Relaxed structures: Mg3V2O8

In Mg3V2O8, a fraction x of the Mg atoms was replaced by Zn. Every composition used one cell of 13 atoms with 3 of these sites, and the atoms and the lattice relaxed.

Mg3V2O8 (R-3m), relaxed in HSE06 (our DFT code):
{"group": "R-3m", "cell": {"a": 5.997, "c": 13.705}, "sites": [["Mg", "9d", 0, 0.5, 0.5], ["O", "6c", 0, 0, 0.2444], ["O", "18h", 0.0283, 0.5141, 0.2495], ["V", "6c", 0, 0, 0.3759]]}

Mg3V2O8 (R-3m), relaxed in PBEsol (our DFT code):
{"group": "R-3m", "cell": {"a": 6.003, "c": 13.699}, "sites": [["Mg", "9d", 0, 0.5, 0.5], ["O", "6c", 0, 0, 0.2444], ["O", "18h", 0.0255, 0.5127, 0.2492], ["V", "6c", 0, 0, 0.376]]}

Mg3V2O8 (R-3m), relaxed in AM05 (VASP):
{"group": "R-3m", "cell": {"a": 6.015, "c": 13.733}, "sites": [["Mg", "9d", 0, 0.5, 0.5], ["O", "6c", 0, 0, 0.2443], ["O", "18h", 0.026, 0.513, 0.249], ["V", "6c", 0, 0, 0.376]]}

Mg3V2O8 (R-3m), relaxed in SOGGA11 (VASP):
{"group": "R-3m", "cell": {"a": 6.118, "c": 13.971}, "sites": [["Mg", "9d", 0, 0.5, 0.5], ["O", "6c", 0, 0, 0.2438], ["O", "18h", 0.0313, 0.5157, 0.2492], ["V", "6c", 0, 0, 0.3765]]}

Mg3V2O8 (R-3m), relaxed in r2SCAN+D3(BJ)-ATM (our DFT code):
{"group": "R-3m", "cell": {"a": 5.973, "c": 13.696}, "sites": [["Mg", "9d", 0, 0.5, 0.5], ["O", "6c", 0, 0, 0.2445], ["O", "18h", 0.0244, 0.5122, 0.2492], ["V", "6c", 0, 0, 0.3759]]}

Mg3V2O8 (R-3m), relaxed in HISS (our DFT code):
{"group": "R-3m", "cell": {"a": 5.972, "c": 13.658}, "sites": [["Mg", "9d", 0, 0.5, 0.5], ["O", "6c", 0, 0, 0.2447], ["O", "18h", 0.0292, 0.5146, 0.2495], ["V", "6c", 0, 0, 0.3758]]}

Mg3V2O8 (R-3m), relaxed in LDA (SIESTA):
{"group": "R-3m", "cell": {"a": 5.964, "c": 13.551}, "sites": [["Mg", "9d", 0, 0.5, 0.5], ["O", "6c", 0, 0, 0.2438], ["O", "18h", 0.0235, 0.5117, 0.2496], ["V", "6c", 0, 0, 0.376]]}

Mg2ZnV2O8 (C2/m), relaxed in PBEsol (our DFT code) (doubtful: the result may have an error that comes from the set-up or the analysis):
{"group": "C2/m", "cell": {"a": 9.79, "b": 6.032, "c": 5.749, "beta": 122.83}, "sites": [["Mg", "4e", 0.25, 0.25, 0], ["O", "4i", 0.2377, 0.5, 0.73], ["O", "4i", 0.2432, 0, 0.7539], ["O", "8j", 0.0064, 0.2707, 0.2631], ["V", "4i", 0.1258, 0.5, 0.3787], ["Zn", "2c", 0, 0, 0.5]]}

Mg2ZnV2O8 (C2/m), relaxed in r2SCAN (our DFT code) (doubtful: the result may have an error that comes from the set-up or the analysis):
{"group": "C2/m", "cell": {"a": 9.804, "b": 6.027, "c": 5.752, "beta": 122.87}, "sites": [["Mg", "4e", 0.25, 0.25, 0], ["O", "4i", 0.2376, 0.5, 0.7295], ["O", "4i", 0.2436, 0, 0.7545], ["O", "8j", 0.0061, 0.2709, 0.2627], ["V", "4i", 0.1256, 0.5, 0.3782], ["Zn", "2c", 0, 0, 0.5]]}

Mg2ZnV2O8 (C2/m), relaxed in AM05 (VASP) (doubtful: the result may have an error that comes from the set-up or the analysis):
{"group": "C2/m", "cell": {"a": 9.818, "b": 6.049, "c": 5.763, "beta": 122.82}, "sites": [["Mg", "4e", 0.25, 0.25, 0], ["O", "4i", 0.2372, 0.5, 0.7293], ["O", "4i", 0.2434, 0, 0.7544], ["O", "8j", 0.0062, 0.2714, 0.2632], ["V", "4i", 0.1257, 0.5, 0.3785], ["Zn", "2c", 0, 0, 0.5]]}

Mg2ZnV2O8 (C2/m), relaxed in SOGGA11 (VASP) (doubtful: the result may have an error that comes from the set-up or the analysis):
{"group": "C2/m", "cell": {"a": 9.977, "b": 6.21, "c": 5.881, "beta": 123.22}, "sites": [["Mg", "4e", 0.25, 0.25, 0], ["O", "4i", 0.237, 0.5, 0.7279], ["O", "4i", 0.242, 0, 0.7551], ["O", "8j", 0.0089, 0.2788, 0.2672], ["V", "4i", 0.1275, 0.5, 0.3827], ["Zn", "2c", 0, 0, 0.5]]}

Mg2ZnV2O8 (C2/m), relaxed in r2SCAN+D3(BJ)-ATM (our DFT code) (doubtful: the result may have an error that comes from the set-up or the analysis):
{"group": "C2/m", "cell": {"a": 9.785, "b": 6.005, "c": 5.736, "beta": 122.89}, "sites": [["Mg", "4e", 0.25, 0.25, 0], ["O", "4i", 0.238, 0.5, 0.7302], ["O", "4i", 0.2439, 0, 0.7547], ["O", "8j", 0.0059, 0.2701, 0.2621], ["V", "4i", 0.1255, 0.5, 0.378], ["Zn", "2c", 0, 0, 0.5]]}

Mg2ZnV2O8 (C2/m), relaxed in HISS (our DFT code) (doubtful: the result may have an error that comes from the set-up or the analysis):
{"group": "C2/m", "cell": {"a": 9.747, "b": 6.02, "c": 5.727, "beta": 122.73}, "sites": [["Mg", "4e", 0.25, 0.25, 0], ["O", "4i", 0.2358, 0.5, 0.7248], ["O", "4i", 0.2433, 0, 0.7543], ["O", "8j", 0.0075, 0.2746, 0.2638], ["V", "4i", 0.1258, 0.5, 0.3779], ["Zn", "2c", 0, 0, 0.5]]}

Mg2ZnV2O8 (C2/m), relaxed in LDA (SIESTA) (doubtful: the result may have an error that comes from the set-up or the analysis):
{"group": "C2/m", "cell": {"a": 9.686, "b": 5.974, "c": 5.697, "beta": 122.58}, "sites": [["Mg", "4e", 0.25, 0.25, 0], ["O", "4i", 0.2391, 0.5, 0.7311], ["O", "4i", 0.2429, 0, 0.7547], ["O", "8j", 0.0062, 0.2682, 0.2619], ["V", "4i", 0.1256, 0.5, 0.3785], ["Zn", "2c", 0, 0, 0.5]]}

MgZn2V2O8 (C2/m), relaxed in PBEsol (our DFT code) (doubtful: the result may have an error that comes from the set-up or the analysis):
{"group": "C2/m", "cell": {"a": 9.875, "b": 5.952, "c": 5.755, "beta": 122.47}, "sites": [["Mg", "2c", 0, 0, 0.5], ["O", "4i", 0.2369, 0.5, 0.7237], ["O", "4i", 0.2449, 0, 0.7568], ["O", "8j", 0.0055, 0.2677, 0.2636], ["V", "4i", 0.1234, 0.5, 0.3739], ["Zn", "4e", 0.25, 0.25, 0]]}

MgZn2V2O8 (C2/m), relaxed in r2SCAN (our DFT code) (doubtful: the result may have an error that comes from the set-up or the analysis):
{"group": "C2/m", "cell": {"a": 9.882, "b": 5.954, "c": 5.764, "beta": 122.46}, "sites": [["Mg", "2c", 0, 0, 0.5], ["O", "4i", 0.2366, 0.5, 0.7225], ["O", "4i", 0.2446, 0, 0.7563], ["O", "8j", 0.0058, 0.2677, 0.264], ["V", "4i", 0.1235, 0.5, 0.3738], ["Zn", "4e", 0.25, 0.25, 0]]}

MgZn2V2O8 (C2/m), relaxed in r2SCAN+D3(BJ)-ATM (our DFT code) (doubtful: the result may have an error that comes from the set-up or the analysis):
{"group": "C2/m", "cell": {"a": 9.858, "b": 5.938, "c": 5.751, "beta": 122.53}, "sites": [["Mg", "2c", 0, 0, 0.5], ["O", "4i", 0.2372, 0.5, 0.7236], ["O", "4i", 0.2447, 0, 0.7559], ["O", "8j", 0.0056, 0.2671, 0.2635], ["V", "4i", 0.1236, 0.5, 0.374], ["Zn", "4e", 0.25, 0.25, 0]]}

MgZn2V2O8 (C2/m), relaxed in HISS (our DFT code) (doubtful: the result may have an error that comes from the set-up or the analysis):
{"group": "C2/m", "cell": {"a": 9.825, "b": 5.947, "c": 5.737, "beta": 122.1}, "sites": [["Mg", "2c", 0, 0, 0.5], ["O", "4i", 0.2347, 0.5, 0.7167], ["O", "4i", 0.2444, 0, 0.7572], ["O", "8j", 0.008, 0.2711, 0.2666], ["V", "4i", 0.1239, 0.5, 0.3737], ["Zn", "4e", 0.25, 0.25, 0]]}

MgZn2V2O8 (C2/m), relaxed in LDA (SIESTA) (doubtful: the result may have an error that comes from the set-up or the analysis):
{"group": "C2/m", "cell": {"a": 9.762, "b": 5.915, "c": 5.685, "beta": 122.39}, "sites": [["Mg", "2c", 0, 0, 0.5], ["O", "4i", 0.2391, 0.5, 0.7274], ["O", "4i", 0.2443, 0, 0.7574], ["O", "8j", 0.0051, 0.2662, 0.2616], ["V", "4i", 0.1235, 0.5, 0.3742], ["Zn", "4e", 0.25, 0.25, 0]]}

Zn3V2O8 (R-3m), relaxed in PBEsol (our DFT code):
{"group": "R-3m", "cell": {"a": 5.966, "c": 13.889}, "sites": [["O", "6c", 0, 0, 0.2444], ["O", "18h", 0.0244, 0.5122, 0.2494], ["V", "6c", 0, 0, 0.3757], ["Zn", "9d", 0, 0.5, 0.5]]}

Zn3V2O8 (R-3m), relaxed in r2SCAN (our DFT code):
{"group": "R-3m", "cell": {"a": 5.977, "c": 13.902}, "sites": [["O", "6c", 0, 0, 0.2444], ["O", "18h", 0.0251, 0.5126, 0.2496], ["V", "6c", 0, 0, 0.3756], ["Zn", "9d", 0, 0.5, 0.5]]}

Zn3V2O8 (R-3m), relaxed in SOGGA11 (VASP):
{"group": "R-3m", "cell": {"a": 6.1, "c": 14.271}, "sites": [["O", "6c", 0, 0, 0.2449], ["O", "18h", 0.0319, 0.5159, 0.2493], ["V", "6c", 0, 0, 0.3766], ["Zn", "9d", 0, 0.5, 0.5]]}

Zn3V2O8 (R-3m), relaxed in r2SCAN+D3(BJ)-ATM (our DFT code):
{"group": "R-3m", "cell": {"a": 5.96, "c": 13.875}, "sites": [["O", "6c", 0, 0, 0.2446], ["O", "18h", 0.0242, 0.5121, 0.2496], ["V", "6c", 0, 0, 0.3756], ["Zn", "9d", 0, 0.5, 0.5]]}

Zn3V2O8 (R-3m), relaxed in HISS (our DFT code):
{"group": "R-3m", "cell": {"a": 5.983, "c": 13.793}, "sites": [["O", "6c", 0, 0, 0.2436], ["O", "18h", 0.0308, 0.5154, 0.2504], ["V", "6c", 0, 0, 0.3751], ["Zn", "9d", 0, 0.5, 0.5]]}

Zn3V2O8 (R-3m), relaxed in LDA (SIESTA):
{"group": "R-3m", "cell": {"a": 5.912, "c": 13.708}, "sites": [["O", "6c", 0, 0, 0.2438], ["O", "18h", 0.0212, 0.5106, 0.2498], ["V", "6c", 0, 0, 0.3758], ["Zn", "9d", 0, 0.5, 0.5]]}
